Relaxed structures: PtCu

In PtCu, one Cu atom in 16 was replaced by Li or Fe. All runs used one cell of 32 atoms, in which the atoms and the lattice relaxed.

PtCu (R-3m), relaxed in PBEsol (Quantum ESPRESSO):
{"group": "R-3m", "cell": {"a": 2.703, "c": 12.664}, "sites": [["Cu", "3b", 0, 0, 0.5], ["Pt", "3a", 0, 0, 0]]}

Li substituting for Cu in PtCu (R-3m), 1 in 16, relaxed in PBEsol (Quantum ESPRESSO):
{"group": "R-3m", "cell": {"a": 10.812, "c": 12.655}, "sites": [["Cu", "9e", 0, 0.5, 0], ["Cu", "18f", 0, 0.252, 0], ["Cu", "18h", 0.0832, 0.1663, 0.6669], ["Li", "3a", 0, 0, 0], ["Pt", "3b", 0, 0, 0.5], ["Pt", "9d", 0, 0.5, 0.5], ["Pt", "18g", 0, 0.2499, 0.5], ["Pt", "18h", 0.0831, 0.1663, 0.166]]}

Li substituting for Cu in PtCu (R-3m), 1 in 16, relaxed in r2SCAN (VASP):
{"group": "R-3m", "cell": {"a": 10.909, "c": 12.708}, "sites": [["Cu", "9e", 0, 0.5, 0], ["Cu", "18f", 0, 0.2523, 0], ["Cu", "18h", 0.0831, 0.1663, 0.6669], ["Li", "3a", 0, 0, 0], ["Pt", "3b", 0, 0, 0.5], ["Pt", "9d", 0, 0.5, 0.5], ["Pt", "18g", 0, 0.2499, 0.5], ["Pt", "18h", 0.0831, 0.1663, 0.1658]]}

Fe substituting for Cu in PtCu (R-3m), 1 in 16, spin-polarized, relaxed in PBEsol (Quantum ESPRESSO):
{"group": "R-3m", "cell": {"a": 10.823, "c": 12.658}, "sites": [["Cu", "9e", 0, 0.5, 0], ["Cu", "18f", 0, 0.2522, 0], ["Cu", "18h", 0.0826, 0.1653, 0.6675], ["Fe", "3a", 0, 0, 0], ["Pt", "3b", 0, 0, 0.5], ["Pt", "9d", 0, 0.5, 0.5], ["Pt", "18g", 0, 0.2495, 0.5], ["Pt", "18h", 0.0835, 0.167, 0.1642]]}

Fe substituting for Cu in PtCu (R-3m), 1 in 16, spin-polarized, relaxed in r2SCAN (VASP):
{"group": "R-3m", "cell": {"a": 10.927, "c": 12.709}, "sites": [["Cu", "9e", 0, 0.5, 0], ["Cu", "18f", 0, 0.2538, 0], ["Cu", "18h", 0.0824, 0.1649, 0.6677], ["Fe", "3a", 0, 0, 0], ["Pt", "3b", 0, 0, 0.5], ["Pt", "9d", 0, 0.5, 0.5], ["Pt", "18g", 0, 0.2493, 0.5], ["Pt", "18h", 0.0837, 0.1673, 0.1637]]}
